Relaxed structures: BaHfFe2Si2

One point defect at a time was put into BaHfFe2Si2: Fe vacancy; Hf vacancy. The perfect cell has 24 atoms. Its lattice was held, and the atoms relaxed.

BaHfFe2Si2 (P4mm), relaxed in PBE (VASP):
{"group": "P4mm", "cell": {"a": 3.953, "c": 7.848}, "sites": [["Ba", "1b", 0.5, 0.5, 0.6465], ["Fe", "2c", 0, 0.5, 0.0265], ["Hf", "1a", 0, 0, 0.2447], ["Si", "1a", 0, 0, 0.8757], ["Si", "1b", 0.5, 0.5, 0.1801]]}

A neutral Fe vacancy in BaHfFe2Si2 (P4mm), 24-atom cell, spin-polarized, relaxed in PBE (VASP):
{"group": "Imm2", "cell": {"a": 7.906, "b": 7.906, "c": 15.696}, "sites": [["Ba", "4c", 0.2447, 0, 0.427], ["Ba", "4c", 0.2475, 0, 0.9233], ["Fe", "2a", 0, 0, 0.2336], ["Fe", "2a", 0, 0, 0.7363], ["Fe", "2b", 0, 0.5, 0.7337], ["Fe", "8e", 0.2488, 0.2601, 0.7367], ["Hf", "4d", 0, 0.2407, 0.6287], ["Hf", "4d", 0, 0.2587, 0.1282], ["Si", "4c", 0.2306, 0.5, 0.1779], ["Si", "4c", 0.249, 0.5, 0.6535], ["Si", "4d", 0, 0.2555, 0.8128], ["Si", "4d", 0, 0.2555, 0.305]]}

A neutral Hf vacancy in BaHfFe2Si2 (P4mm), 24-atom cell, spin-polarized, relaxed in PBE (VASP):
{"group": "I4mm", "cell": {"a": 7.906, "c": 15.696}, "sites": [["Ba", "8c", 0.2486, 0.2486, 0.9269], ["Fe", "8d", 0, 0.248, 0.2379], ["Fe", "8d", 0, 0.2494, 0.7354], ["Hf", "2a", 0, 0, 0.1271], ["Hf", "4b", 0, 0.5, 0.1298], ["Si", "2a", 0, 0, 0.3121], ["Si", "2a", 0, 0, 0.8064], ["Si", "4b", 0, 0.5, 0.3111], ["Si", "8c", 0.2494, 0.2494, 0.6609]]}
